Crystal record: Y4SiSbTe2 (P2/m)

The starting structure is a calculated one from the Alexandria database (agm004814657).

Structure relaxed by r2SCAN in our DFT code. Relaxed separately: PBEsol (our DFT code) and the machine-learned potential PET-OMat-S.

Computing times, on virtual CPUs of a shared AMD EPYC server
Method | k-points | One run
r2SCAN (our DFT code) | 5×9×5 | 1.8 min on 1 CPU
r2SCAN (VASP) | 5×9×5 | not given
PBEsol (our DFT code) | 5×9×5 | 68 s on 1 CPU
MGGAC (VASP) | 5×9×5 | not given
r2SCAN+D3(BJ) (our DFT code) | 5×9×5 | 80 s on 1 CPU
HSE06 (our DFT code) | 5×9×5 | 58 s on 8 CPUs
PET-OMat-S | n/a | under 1 s on 1 CPU
One run is the wall time to compute the 8-atom cell from scratch, at fixed geometry with those k-points, plus any analysis of its bands, orbitals and charges, which differs between methods.

The density of states is a broadened average over interpolated bands, and can be 20% or more from the value at the Fermi level itself.

Property | Method and value
Formation energy (eV/atom) | r2SCAN gives −1.447, PBEsol gives −1.266, PET-OMat-S gives −1.233
Bulk modulus (GPa) | PBEsol gives 66, PET-OMat-S gives 58
Density of states within 0.4 eV of E_F (states/eV per atom) | r2SCAN gives 0.28, PBEsol gives 0.29
Shear modulus (GPa) | PBEsol gives 40, PET-OMat-S gives 34

At 0 K, PBEsol finds no imaginary vibration at the zone centre.

data_Y4SiSbTe2
_symmetry_space_group_name_H-M 'P2/m'
_symmetry_Int_Tables_number 10
_cell_length_a 7.494
_cell_length_b 4.301
_cell_length_c 7.537
_cell_angle_alpha 90
_cell_angle_beta 109.2
_cell_angle_gamma 90
loop_
_atom_site_label
_atom_site_fract_x
_atom_site_fract_y
_atom_site_fract_z
Si1 0 0 0
Y1 0.758 0 0.2287
Y2 0.2286 0.5 0.2229
Sb1 0.5 0.5 0
Te1 0 0.5 0.5
Te2 0.5 0 0.5